Relaxed structures: Ta5W4Mo

In Ta5W4Mo, one Ta atom in 20 (site 3 of 3) was replaced by Mn, Zr or Hf. All runs used one cell of 40 atoms, in which the atoms and the lattice relaxed.

Mn substituting for Ta (site 3 of 3) in Ta5W4Mo (P4/mmm), 1 in 20, relaxed in r2SCAN:
{"group": "I4mm", "cell": {"a": 6.428, "c": 32.129}, "sites": [["Mn", "2a", 0, 0, 0.1992], ["Mo", "8c", 0.2465, 0.2465, 0.2488], ["Ta", "2a", 0, 0, 0.0001], ["Ta", "2a", 0, 0, 0.1007], ["Ta", "2a", 0, 0, 0.2986], ["Ta", "2a", 0, 0, 0.3997], ["Ta", "2a", 0, 0, 0.5003], ["Ta", "2a", 0, 0, 0.6008], ["Ta", "2a", 0, 0, 0.7004], ["Ta", "2a", 0, 0, 0.7994], ["Ta", "2a", 0, 0, 0.8998], ["Ta", "4b", 0, 0.5, 0.0004], ["Ta", "4b", 0, 0.5, 0.101], ["Ta", "4b", 0, 0.5, 0.2005], ["Ta", "4b", 0, 0.5, 0.2989], ["Ta", "4b", 0, 0.5, 0.3995], ["W", "8c", 0.2459, 0.2459, 0.1514], ["W", "8c", 0.2498, 0.2498, 0.5508], ["W", "8c", 0.25, 0.25, 0.8492], ["W", "8c", 0.25, 0.25, 0.45]]}

Mn substituting for Ta (site 3 of 3) in Ta5W4Mo (P4/mmm), 1 in 20, relaxed in PBEsol:
{"group": "I4mm", "cell": {"a": 6.391, "c": 31.956}, "sites": [["Mn", "2a", 0, 0, 0.1994], ["Mo", "8c", 0.2468, 0.2468, 0.2488], ["Ta", "2a", 0, 0, 0.0002], ["Ta", "2a", 0, 0, 0.1009], ["Ta", "2a", 0, 0, 0.2984], ["Ta", "2a", 0, 0, 0.3996], ["Ta", "2a", 0, 0, 0.5002], ["Ta", "2a", 0, 0, 0.6008], ["Ta", "2a", 0, 0, 0.7005], ["Ta", "2a", 0, 0, 0.7992], ["Ta", "2a", 0, 0, 0.8997], ["Ta", "4b", 0, 0.5, 0.0004], ["Ta", "4b", 0, 0.5, 0.1011], ["Ta", "4b", 0, 0.5, 0.2006], ["Ta", "4b", 0, 0.5, 0.2988], ["Ta", "4b", 0, 0.5, 0.3995], ["W", "8c", 0.2463, 0.2463, 0.1514], ["W", "8c", 0.2498, 0.2498, 0.5508], ["W", "8c", 0.25, 0.25, 0.45], ["W", "8c", 0.25, 0.25, 0.8492]]}

Zr substituting for Ta (site 3 of 3) in Ta5W4Mo (P4/mmm), 1 in 20, relaxed in r2SCAN:
{"group": "I4mm", "cell": {"a": 6.458, "c": 32.302}, "sites": [["Mo", "8c", 0.2477, 0.2477, 0.7507], ["Ta", "2a", 0, 0, 0.0997], ["Ta", "2a", 0, 0, 0.3004], ["Ta", "2a", 0, 0, 0.4], ["Ta", "2a", 0, 0, 0.4998], ["Ta", "2a", 0, 0, 0.5997], ["Ta", "2a", 0, 0, 0.7002], ["Ta", "2a", 0, 0, 0.7998], ["Ta", "2a", 0, 0, 0.9], ["Ta", "2a", 0, 0, 0.9999], ["Ta", "4b", 0, 0.5, 0.0998], ["Ta", "4b", 0, 0.5, 0.2002], ["Ta", "4b", 0, 0.5, 0.3], ["Ta", "4b", 0, 0.5, 0.4001], ["Ta", "4b", 0, 0.5, 0.4998], ["W", "8c", 0.2477, 0.2477, 0.6493], ["W", "8c", 0.2499, 0.2499, 0.0497], ["W", "8c", 0.25, 0.25, 0.3503], ["W", "8c", 0.25, 0.25, 0.95], ["Zr", "2a", 0, 0, 0.2008]]}

Zr substituting for Ta (site 3 of 3) in Ta5W4Mo (P4/mmm), 1 in 20, relaxed in PBEsol:
{"group": "I4mm", "cell": {"a": 6.422, "c": 32.093}, "sites": [["Mo", "8c", 0.248, 0.248, 0.7506], ["Ta", "2a", 0, 0, 0.0998], ["Ta", "2a", 0, 0, 0.3003], ["Ta", "2a", 0, 0, 0.4], ["Ta", "2a", 0, 0, 0.4998], ["Ta", "2a", 0, 0, 0.5998], ["Ta", "2a", 0, 0, 0.7003], ["Ta", "2a", 0, 0, 0.7998], ["Ta", "2a", 0, 0, 0.9], ["Ta", "2a", 0, 0, 0.9999], ["Ta", "4b", 0, 0.5, 0.0998], ["Ta", "4b", 0, 0.5, 0.2003], ["Ta", "4b", 0, 0.5, 0.2999], ["Ta", "4b", 0, 0.5, 0.4], ["Ta", "4b", 0, 0.5, 0.4998], ["W", "8c", 0.2479, 0.2479, 0.6495], ["W", "8c", 0.2499, 0.2499, 0.0498], ["W", "8c", 0.25, 0.25, 0.95], ["W", "8c", 0.25, 0.25, 0.3502], ["Zr", "2a", 0, 0, 0.2008]]}

Hf substituting for Ta (site 3 of 3) in Ta5W4Mo (P4/mmm), 1 in 20, relaxed in r2SCAN:
{"group": "I4mm", "cell": {"a": 6.456, "c": 32.297}, "sites": [["Hf", "2a", 0, 0, 0.2007], ["Mo", "8c", 0.2478, 0.2478, 0.7506], ["Ta", "2a", 0, 0, 0], ["Ta", "2a", 0, 0, 0.1001], ["Ta", "2a", 0, 0, 0.2999], ["Ta", "2a", 0, 0, 0.3999], ["Ta", "2a", 0, 0, 0.4998], ["Ta", "2a", 0, 0, 0.5997], ["Ta", "2a", 0, 0, 0.7003], ["Ta", "2a", 0, 0, 0.7999], ["Ta", "2a", 0, 0, 0.9], ["Ta", "4b", 0, 0.5, 0.0998], ["Ta", "4b", 0, 0.5, 0.2003], ["Ta", "4b", 0, 0.5, 0.2999], ["Ta", "4b", 0, 0.5, 0.4], ["Ta", "4b", 0, 0.5, 0.4999], ["W", "8c", 0.2477, 0.2477, 0.6494], ["W", "8c", 0.2498, 0.2498, 0.0498], ["W", "8c", 0.2499, 0.2499, 0.3502], ["W", "8c", 0.25, 0.25, 0.95]]}

Hf substituting for Ta (site 3 of 3) in Ta5W4Mo (P4/mmm), 1 in 20, relaxed in PBEsol:
{"group": "I4mm", "cell": {"a": 6.42, "c": 32.086}, "sites": [["Hf", "2a", 0, 0, 0.2007], ["Mo", "8c", 0.248, 0.248, 0.7505], ["Ta", "2a", 0, 0, 0], ["Ta", "2a", 0, 0, 0.1001], ["Ta", "2a", 0, 0, 0.2999], ["Ta", "2a", 0, 0, 0.3999], ["Ta", "2a", 0, 0, 0.4998], ["Ta", "2a", 0, 0, 0.5997], ["Ta", "2a", 0, 0, 0.7003], ["Ta", "2a", 0, 0, 0.7999], ["Ta", "2a", 0, 0, 0.9], ["Ta", "4b", 0, 0.5, 0.0999], ["Ta", "4b", 0, 0.5, 0.2003], ["Ta", "4b", 0, 0.5, 0.2998], ["Ta", "4b", 0, 0.5, 0.4], ["Ta", "4b", 0, 0.5, 0.4999], ["W", "8c", 0.248, 0.248, 0.6495], ["W", "8c", 0.2499, 0.2499, 0.0498], ["W", "8c", 0.2499, 0.2499, 0.3501], ["W", "8c", 0.25, 0.25, 0.95]]}
